Relaxed structures: IrCo3

Biaxial strain was applied to IrCo3 in the (001) plane. Positive strain is tensile. Indices refer to the conventional cell of the ordered crystal (Cmmm). On the cubic axes of the simpler crystal in which Co and Ir aren't told apart, (001) is of the type {110}. The atoms and the rest of the lattice relaxed, so that the only stress is the imposed one.

IrCo3 (Cmmm), -3% biaxial strain in the (001) plane, spin-polarized, relaxed in PBEsol:
{"group": "Cmmm", "cell": {"a": 4.912, "b": 6.864, "c": 2.612}, "sites": [["Co", "2d", 0, 0, 0.5], ["Co", "4e", 0.25, 0.25, 0], ["Ir", "2c", 0, 0.5, 0.5]]}

IrCo3 (Cmmm), -1.5% biaxial strain in the (001) plane, spin-polarized, relaxed in PBEsol:
{"group": "Cmmm", "cell": {"a": 4.988, "b": 6.97, "c": 2.586}, "sites": [["Co", "2d", 0, 0, 0.5], ["Co", "4e", 0.25, 0.25, 0], ["Ir", "2c", 0, 0.5, 0.5]]}

IrCo3 (Cmmm), +1.5% biaxial strain in the (001) plane, spin-polarized, relaxed in PBEsol:
{"group": "Cmmm", "cell": {"a": 5.14, "b": 7.182, "c": 2.54}, "sites": [["Co", "2d", 0, 0, 0.5], ["Co", "4e", 0.25, 0.25, 0], ["Ir", "2c", 0, 0.5, 0.5]]}

IrCo3 (Cmmm), +3% biaxial strain in the (001) plane, spin-polarized, relaxed in PBEsol:
{"group": "Cmmm", "cell": {"a": 5.216, "b": 7.288, "c": 2.52}, "sites": [["Co", "2d", 0, 0, 0.5], ["Co", "4e", 0.25, 0.25, 0], ["Ir", "2c", 0, 0.5, 0.5]]}

IrCo3 (Cmmm), +3% biaxial strain in the (001) plane, other dimensions held, spin-polarized, relaxed in PBEsol:
{"group": "Cmmm", "cell": {"a": 5.216, "b": 7.288, "c": 2.561}, "sites": [["Co", "2d", 0, 0, 0.5], ["Co", "4e", 0.25, 0.25, 0], ["Ir", "2c", 0, 0.5, 0.5]]}
